Relaxed structures: HfSi

Shear strain was applied to HfSi between [010] and [100]. The strain is the decrease of the right angle between them, in hundredths of a radian. Only the atoms relaxed in the strained cells.

HfSi (Pnma), +1.5% shear strain between [010] and [100], relaxed in LDA (VASP):
{"group": "P2_1/c", "cell": {"a": 3.734, "b": 5.173, "c": 6.785, "beta": 90.86}, "sites": [["Hf", "4e", 0.2501, 0.1262, 0.8246], ["Si", "4e", 0.25, 0.6405, 0.9567]]}

HfSi (Pnma), +3% shear strain between [010] and [100], relaxed in LDA (VASP):
{"group": "P2_1/c", "cell": {"a": 3.734, "b": 5.173, "c": 6.785, "beta": 91.72}, "sites": [["Hf", "4e", 0.2503, 0.126, 0.8247], ["Si", "4e", 0.25, 0.6403, 0.9568]]}

HfSi (Pnma), +4.5% shear strain between [010] and [100], relaxed in LDA (VASP):
{"group": "P2_1/c", "cell": {"a": 3.735, "b": 5.173, "c": 6.786, "beta": 92.58}, "sites": [["Hf", "4e", 0.2505, 0.1257, 0.8248], ["Si", "4e", 0.2499, 0.6401, 0.9569]]}
